YSc5Rh3Pd3 (Imm2)

YSc5Rh3Pd3 was derived from Sc2RhPd (Fm-3m) by replacing 16.7% of the Sc by Y in an ordered pattern.

How was it computed?
The geometry is from r2SCAN (500 eV cutoff) under symmetry constraints. Values from the hybrid HSE06 and PBEsol follow a separate relaxation.

Computing times, on virtual CPUs of a shared AMD EPYC server
Method | k-points | One run
r2SCAN | 9×9×9 | 2.6 min on 2 CPUs
PBEsol | 9×9×9 | 1.8 min on 2 CPUs
r2SCAN+D3(BJ) | 9×9×9 | 3.5 min on 2 CPUs
HSE06 | 9×9×9 | 3.1 min on 16 CPUs
One run is the wall time to compute the 12-atom cell from scratch, at fixed geometry with those k-points, plus any analysis of its bands, orbitals and charges, which differs between methods.

HSE06 tends to make a metal's bands too wide and its moments too large, so a GGA is often nearer to measurement. The density of states is a broadened average over interpolated bands, and can be 20% or more from the value at the Fermi level itself. The k-mesh alone changes the proportions of a cell here by 0.8%, so axial ratios and single lattice constants are uncertain by about that much.

What does the calculation predict?
Property | r2SCAN | HSE06 | PBEsol
Formation energy (eV/atom) | −0.964 | −1.096 | −0.902
Volume per atom (Å³) | 17.79 | 17.80 | 17.34
Bulk modulus (GPa) | 127 | n/a | 131
Density of states within 0.4 eV of E_F (states/eV per atom) | 0.55 | 0.46 | 0.60

It has no band gap in r2SCAN. It has none in HSE06 either.

What is known of its stability?
At 0 K, PBEsol finds no imaginary vibration at the zone centre. Its r2SCAN energy of mixing from Sc2RhPd and Y2RhPd in the Fm-3m structure is +16 meV/atom.

Where are the atoms?
The crystal is orthorhombic (Imm2). Its primitive cell in extended XYZ format, in Å:
12
Lattice="0 -3.2772 3.2772 -6.611 0 0 -3.3055 -6.564 -3.2868" pbc="T T T"
Y -8.265 -4.922 -1.645
Sc -1.652 -1.641 1.636
Sc -4.958 -4.917 1.638
Sc -4.952 -1.663 1.614
Sc -1.646 -4.894 1.66
Sc -4.968 -4.922 -1.645
Rh -0.035 -3.314 3.24
Rh -3.34 -3.244 0.034
Rh -6.532 -6.561 -0.006
Pd -6.574 -3.239 0.038
Pd -3.392 -6.561 -0.006
Pd -3.269 -3.319 3.236